Relaxed structures: RbCdIrBr4Cl2

In RbCdIrBr4Cl2, a fraction x of the Br atoms was replaced by I. Every composition used one cell of 9 atoms with 4 of these sites, and the atoms and the lattice relaxed.

RbCdIrBr4Cl2 (C2), relaxed in BEEF-vdW (VASP):
{"group": "C2", "cell": {"a": 6.834, "b": 12.164, "c": 7.446, "beta": 93.35}, "sites": [["Br", "4c", 0.1152, 0.5137, 0.2937], ["Br", "4c", 0.1416, 0.8059, 0.2946], ["Cd", "2b", 0, 0.3314, 0.5], ["Cl", "4c", 0.1954, 0.1713, 0.3267], ["Ir", "2b", 0, 0.6639, 0.5], ["Rb", "2a", 0, 0.023, 0]]}

RbCdIrBr4Cl2 (C2), relaxed in r2SCAN+D3(BJ)-ATM+SOC (our DFT code):
{"group": "C2", "cell": {"a": 6.638, "b": 11.818, "c": 7.393, "beta": 93.49}, "sites": [["Br", "4c", 0.1182, 0.5123, 0.2945], ["Br", "4c", 0.1397, 0.8089, 0.2957], ["Cd", "2b", 0, 0.3314, 0.5], ["Cl", "4c", 0.1896, 0.1702, 0.3276], ["Ir", "2b", 0, 0.6639, 0.5], ["Rb", "2a", 0, 0.0221, 0]]}

RbCdIrBr4Cl2 (C2), relaxed in BLYP (SIESTA):
{"group": "C2", "cell": {"a": 6.912, "b": 12.38, "c": 7.527, "beta": 93.99}, "sites": [["Br", "4c", 0.1111, 0.5135, 0.2927], ["Br", "4c", 0.1402, 0.8052, 0.2938], ["Cd", "2b", 0, 0.3318, 0.5], ["Cl", "4c", 0.1925, 0.1718, 0.3272], ["Ir", "2b", 0, 0.6638, 0.5], ["Rb", "2a", 0, 0.0236, 0]]}

RbCdIrIBr3Cl2 (P1), relaxed in PBEsol (our DFT code):
9
Lattice="-0.031 0.8247 6.5726 -6.0044 -0.3794 -3.261 0.0409 -7.5703 -0.4557" pbc="T T T"
Cl -1.976 -5.136 -1.328
Cd -3.963 -3.789 -0.173
Cl -2.11 -2.316 1.025
I -0.2 -5.092 2.316
Br -3.797 -4.829 2.37
Ir -1.981 -3.327 3.124
Br -0.133 -1.786 3.725
Br -3.598 -1.652 4.018
Rb -0.244 0.629 6.179

RbCdIrIBr3Cl2 (P1), relaxed in r2SCAN (our DFT code):
9
Lattice="-0.0315 0.7836 6.6183 -6.0478 -0.3545 -3.2842 0.0465 -7.6561 -0.4008" pbc="T T T"
Cl -2.011 -5.192 -1.315
Cd -3.984 -3.809 -0.154
Cl -2.104 -2.354 1.057
I -0.192 -5.182 2.359
Br -3.818 -4.911 2.389
Ir -1.993 -3.397 3.169
Br -0.129 -1.846 3.808
Br -3.635 -1.701 4.063
Rb -0.249 0.622 6.261

RbCdIrI2Br2Cl2 (P1), relaxed in PBEsol (our DFT code):
9
Lattice="-0.0963 0.5456 6.7164 -5.9849 0.0553 -3.293 0.4121 -7.5794 -0.1457" pbc="T T T"
Cl -1.866 -4.996 -1.257
Cd -3.745 -3.588 0.011
Br -5.855 -1.959 0.822
Cl -1.739 -2.367 1.282
Br -3.646 -4.779 2.499
I -0.075 -5.276 2.59
Ir -1.788 -3.401 3.373
I -3.431 -1.527 4.28
Rb -0.628 0.526 6.226

RbCdIrI2Br2Cl2 (P1), relaxed in r2SCAN (our DFT code):
9
Lattice="-0.0902 0.5232 6.773 -6.0311 0.0503 -3.3266 0.3909 -7.652 -0.1158" pbc="T T T"
Cl -1.904 -5.049 -1.258
Cd -3.778 -3.633 0.026
Br -5.906 -2.007 0.842
Cl -1.763 -2.397 1.304
Br -3.683 -4.851 2.526
I -0.078 -5.35 2.614
Ir -1.813 -3.455 3.411
I -3.475 -1.557 4.328
Rb -0.613 0.509 6.303

RbCdIrI2Br2Cl2 (P1), relaxed in BEEF-vdW (VASP):
9
Lattice="-0.098 0.499 6.9257 -6.18 0.047 -3.3965 0.3816 -7.6514 -0.0915" pbc="T T T"
Cd -3.9 -3.639 0.023
Br -6.089 -2.003 0.871
Cl -1.833 -2.388 1.372
Br -3.746 -4.901 2.569
I -0.095 -5.38 2.694
Ir -1.872 -3.474 3.496
I -3.565 -1.564 4.448
Cl -2.062 -4.57 5.619
Rb -0.238 -7.157 6.419

RbCdIrI2Br2Cl2 (P1), relaxed in r2SCAN+D3(BJ)-ATM+SOC (our DFT code):
9
Lattice="-0.0986 0.498 6.7464 -5.9987 0.0485 -3.3057 0.3787 -7.5051 -0.0987" pbc="T T T"
Cl -1.901 -4.97 -1.238
Cd -3.773 -3.569 0.026
Br -5.875 -1.951 0.854
Cl -1.762 -2.341 1.303
Br -3.683 -4.796 2.521
I -0.084 -5.304 2.608
Ir -1.815 -3.399 3.406
I -3.477 -1.491 4.323
Rb -0.601 0.484 6.311

RbCdIrI2Br2Cl2 (P1), relaxed in BLYP (SIESTA):
9
Lattice="-0.0987 0.5752 7.0062 -6.2997 0.0416 -3.436 0.4229 -7.7877 -0.1685" pbc="T T T"
Cl -1.972 -5.142 -1.335
Cd -3.947 -3.697 0.016
Br -6.184 -1.999 0.816
Cl -1.859 -2.418 1.342
Br -3.799 -4.943 2.593
I -0.062 -5.439 2.703
Ir -1.884 -3.488 3.508
I -3.609 -1.537 4.477
Rb -0.684 0.553 6.494

RbCdIrI3BrCl2 (P1), relaxed in PBEsol (our DFT code):
9
Lattice="-0.0437 0.4275 6.8366 -6.0658 -0.1606 -3.3823 0.0656 -7.5686 -0.0136" pbc="T T T"
Rb -0.666 -0.156 -0.311
Cd -3.937 -3.76 0.031
Cl -2.009 -2.469 1.386
I -0.135 -5.289 2.632
I -3.826 -5.122 2.597
Ir -1.932 -3.525 3.473
Br -0.053 -2.008 4.139
I -3.633 -1.74 4.455
Cl -1.962 -4.55 5.579

RbCdIrI3BrCl2 (P1), relaxed in r2SCAN (our DFT code):
9
Lattice="-0.0377 0.3997 6.9007 -6.1209 -0.1334 -3.4206 0.0822 -7.6609 0.0229" pbc="T T T"
Rb -0.69 -0.135 -0.309
Cd -3.955 -3.78 0.047
Cl -1.998 -2.504 1.417
I -3.842 -5.196 2.618
I -0.116 -5.37 2.673
Ir -1.937 -3.586 3.52
Br -0.034 -2.067 4.221
I -3.66 -1.773 4.504
Cl -1.991 -4.635 5.641

RbCdIrI4Cl2 (C2), relaxed in PBEsol (our DFT code):
{"group": "C2", "cell": {"a": 6.754, "b": 12.605, "c": 7.818, "beta": 100.68}, "sites": [["Cd", "2b", 0, 0.3296, 0.5], ["Cl", "4c", 0.1665, 0.1672, 0.348], ["I", "4c", 0.0848, 0.5112, 0.2846], ["I", "4c", 0.1047, 0.8052, 0.2872], ["Ir", "2b", 0, 0.6609, 0.5], ["Rb", "2a", 0, 0.0421, 0]]}

RbCdIrI4Cl2 (C2), relaxed in r2SCAN (our DFT code):
{"group": "C2", "cell": {"a": 6.847, "b": 12.678, "c": 7.89, "beta": 98.7}, "sites": [["Cd", "2b", 0, 0.3273, 0.5], ["Cl", "4c", 0.1742, 0.1673, 0.3476], ["I", "4c", 0.0944, 0.5103, 0.2865], ["I", "4c", 0.1137, 0.8057, 0.2874], ["Ir", "2b", 0, 0.6611, 0.5], ["Rb", "2a", 0, 0.0452, 0]]}

RbCdIrI4Cl2 (C2), relaxed in BEEF-vdW (VASP):
{"group": "C2", "cell": {"a": 7.011, "b": 12.951, "c": 7.882, "beta": 97.07}, "sites": [["Cd", "2b", 0, 0.3284, 0.5], ["Cl", "4c", 0.184, 0.1674, 0.3442], ["I", "4c", 0.1003, 0.5109, 0.2851], ["I", "4c", 0.1239, 0.8033, 0.2853], ["Ir", "2b", 0, 0.6609, 0.5], ["Rb", "2a", 0, 0.0475, 0]]}

RbCdIrI4Cl2 (C2), relaxed in r2SCAN+D3(BJ)-ATM+SOC (our DFT code):
{"group": "C2", "cell": {"a": 6.821, "b": 12.595, "c": 7.751, "beta": 97.76}, "sites": [["Cd", "2b", 0, 0.3274, 0.5], ["Cl", "4c", 0.1759, 0.1671, 0.3458], ["I", "4c", 0.0986, 0.5094, 0.2825], ["I", "4c", 0.1173, 0.8064, 0.2825], ["Ir", "2b", 0, 0.6611, 0.5], ["Rb", "2a", 0, 0.0457, 0]]}
